Relaxed structures: ScAlO3

Films of ScAlO3 with (001) faces were cut to different thicknesses. Each has the bulk's composition, and bare surfaces. The in-plane lattice was held at the bulk's, and all atoms relaxed.

The (001) surface of ScAlO3 (Pnma), 4.9 Å film, relaxed in PBEsol (VASP):
20
Lattice="5.2257 0 0 0 7.2094 0 0 0 17.3429" pbc="T T F"
O 1.671 0.262 6.661
O 1.671 3.342 6.661
O 0.25 5.407 6.945
Sc 2.254 5.407 7.271
Sc 2.672 1.802 7.407
Al 0.127 3.676 7.575
Al 0.127 7.138 7.575
O 4.868 1.802 7.8
O 3.632 4.009 8.179
O 3.632 6.805 8.179
O 1.019 4.009 9.164
O 1.019 6.805 9.164
O 2.255 1.802 9.542
Al 2.74 3.676 9.768
Al 2.74 7.138 9.768
Sc 0.059 1.802 9.936
Sc 4.867 5.407 10.071
O 2.863 5.407 10.398
O 4.284 0.262 10.682
O 4.284 3.342 10.682

The (001) surface of ScAlO3 (Pnma), 7.4 Å film, relaxed in PBEsol (VASP):
30
Lattice="5.2257 0 0 0 7.2094 0 0 0 19.8053" pbc="T T F"
O 1.734 0.188 6.606
O 1.734 3.417 6.606
O 0.14 5.407 6.984
Sc 2.696 1.802 7.288
Al 0.111 0.008 7.447
O 4.796 1.802 7.371
Al 0.111 3.597 7.447
Sc 2.205 5.407 7.371
O 3.654 4.035 8.326
O 3.654 6.779 8.326
O 1.002 4.002 9.033
O 1.002 6.812 9.033
O 2.327 1.802 9.312
Sc 4.789 5.407 9.537
Al 2.613 0 9.903
Al 2.613 3.605 9.903
Sc 0.436 1.802 10.269
O 2.899 5.407 10.493
O 4.224 0.397 10.773
O 4.224 3.207 10.773
O 1.572 0.43 11.48
O 1.572 3.175 11.48
Sc 3.021 1.802 12.435
Al 5.115 3.612 12.358
O 0.43 5.407 12.434
Al 5.115 7.202 12.358
Sc 2.53 5.407 12.517
O 5.086 1.802 12.822
O 3.492 3.792 13.2
O 3.492 7.022 13.2

The (001) surface of ScAlO3 (Pnma), 9.8 Å film, relaxed in PBEsol (VASP):
40
Lattice="5.2257 0 0 0 7.2094 0 0 0 22.2677" pbc="T T F"
O 1.749 0.186 6.632
O 1.749 3.418 6.632
O 0.178 5.407 6.926
Sc 2.72 1.802 7.289
Sc 2.243 5.407 7.348
O 4.843 1.802 7.498
Al 0.113 3.639 7.479
Al 0.113 7.175 7.479
O 3.669 4.05 8.356
O 3.669 6.764 8.356
O 0.971 3.974 9.068
O 0.971 6.84 9.068
O 2.348 1.802 9.281
Sc 4.837 5.407 9.753
Al 2.619 3.622 9.88
Al 2.619 7.192 9.88
Sc 0.394 1.802 10.067
O 2.849 5.407 10.501
O 4.189 0.488 10.839
O 4.189 3.117 10.839
O 1.576 0.488 11.429
O 1.576 3.117 11.429
O 0.236 5.407 11.767
Sc 3.007 1.802 12.201
Al 0.006 3.622 12.388
Al 0.006 7.192 12.388
Sc 2.224 5.407 12.514
O 4.961 1.802 12.986
O 3.584 3.974 13.2
O 3.584 6.84 13.2
O 1.056 4.05 13.912
O 1.056 6.764 13.912
O 2.23 1.802 14.769
Al 2.726 3.639 14.789
Al 2.726 7.175 14.789
Sc 4.856 5.407 14.92
Sc 0.107 1.802 14.979
O 2.791 5.407 15.341
O 4.361 0.186 15.636
O 4.361 3.418 15.636
